Monoclinic CaZnHf2O4F4 from first principles

This crystal was derived from CaTiO2F2 (R3m; itself made from LaOF by substitution) by replacing Ti by Hf, then replacing 50% of the Ca by Zn in an ordered pattern.

The geometry is from PBEsol (VASP, 520 eV cutoff) under symmetry constraints. Single-point runs followed with the hybrid HSE06@PBE (GPAW). Values from the machine-learned potential SevenNet-0 follow a separate relaxation.

Computing times, on virtual CPUs of a shared server
Method | k-points | One run
PBEsol (VASP) | 7×4×7 | not given
mBJ (VASP) | 7×4×7 | not given
HSE06@PBE (GPAW) | 4×2×4 | 7.7 min on 4 CPUs
SevenNet-0 | n/a | under 1 s on 1 CPU
One run is the wall time to compute the 12-atom cell from scratch, at fixed geometry with those k-points, plus any analysis of its bands, orbitals and charges, which differs between methods.

A machine-learned potential finds that this structure, once disturbed, distorts and gains at least 6 meV per atom.

Property | Method and value
Band gap (eV) | PBEsol gives 3.99, HSE06@PBE gives 5.92
Formation energy (eV/atom) | PBEsol gives −3.269, SevenNet-0 gives −3.201
Volume per atom (Å³) | PBEsol gives 11.60, SevenNet-0 gives 12.16
Bulk modulus (GPa) | SevenNet-0 gives 104
Harmonic-mean electron mass (m_e) | PBEsol gives 0.632

In PBEsol the gap is indirect; the valence edge is mainly O p.

At 0 K, SevenNet-0 finds it unstable, with imaginary vibration in a supercell of 24 atoms (down to 46i cm⁻¹).

The crystal is monoclinic (Cm). Its primitive cell in extended XYZ format, in Å:
12
Lattice="-3.6177 0 0 0 6.2452 -0.0605 -1.8089 -0.9819 -6.1527" pbc="T T T"
O -3.618 4.088 -0.958
O -1.809 1.118 -1.216
O -3.618 4.423 -5.571
O -1.809 0.896 -5.536
F -3.618 -0.088 -2.047
F -1.809 3.218 -2.319
F -3.618 2.006 -3.613
F -1.809 5.313 -3.551
Zn -3.618 0.088 -4.966
Ca -1.809 3.223 -4.71
Hf -3.618 2.074 -1.395
Hf -1.809 5.22 -1.398